Relaxed structures: SnSi4C5

In SnSi4C5, one C atom in 25 (site 1 of 3) was replaced by N or P. All runs used one cell of 50 atoms, in which the atoms and the lattice relaxed.

N substituting for C (site 1 of 3) in SnSi4C5 (I-4m2), 1 in 25, relaxed in PBE (VASP):
{"group": "I-4", "cell": {"a": 7.11, "c": 22.701}, "sites": [["C", "4e", 0, 0, 0.1874], ["C", "4e", 0, 0, 0.4058], ["C", "8g", 0.0989, 0.2986, 0.9062], ["C", "8g", 0.0994, 0.3002, 0.687], ["C", "8g", 0.0996, 0.3002, 0.313], ["C", "8g", 0.0999, 0.2982, 0.0938], ["C", "8g", 0.1018, 0.3004, 0.5001], ["N", "2a", 0, 0, 0], ["Si", "4f", 0, 0.5, 0.1416], ["Si", "4f", 0, 0.5, 0.5473], ["Si", "8g", 0.0992, 0.8, 0.4526], ["Si", "8g", 0.1, 0.8, 0.858], ["Si", "8g", 0.1005, 0.8005, 0.6417], ["Si", "8g", 0.1016, 0.7971, 0.048], ["Sn", "2d", 0, 0.5, 0.75], ["Sn", "8g", 0.1002, 0.7998, 0.2501]]}

P substituting for C (site 1 of 3) in SnSi4C5 (I-4m2), 1 in 25, relaxed in PBE (VASP):
{"group": "I-4", "cell": {"a": 7.171, "c": 22.904}, "sites": [["C", "4e", 0, 0, 0.1875], ["C", "4e", 0, 0, 0.4049], ["C", "8g", 0.0929, 0.2982, 0.5], ["C", "8g", 0.101, 0.2987, 0.3118], ["C", "8g", 0.1014, 0.3038, 0.0965], ["C", "8g", 0.1016, 0.3045, 0.9037], ["C", "8g", 0.1019, 0.3, 0.6881], ["P", "2a", 0, 0, 0], ["Si", "4f", 0, 0.5, 0.1444], ["Si", "4f", 0, 0.5, 0.5476], ["Si", "8g", 0.0966, 0.8008, 0.6434], ["Si", "8g", 0.0995, 0.8004, 0.8573], ["Si", "8g", 0.1028, 0.8023, 0.4521], ["Si", "8g", 0.1132, 0.7734, 0.054], ["Sn", "2d", 0, 0.5, 0.75], ["Sn", "8g", 0.1, 0.8004, 0.2498]]}
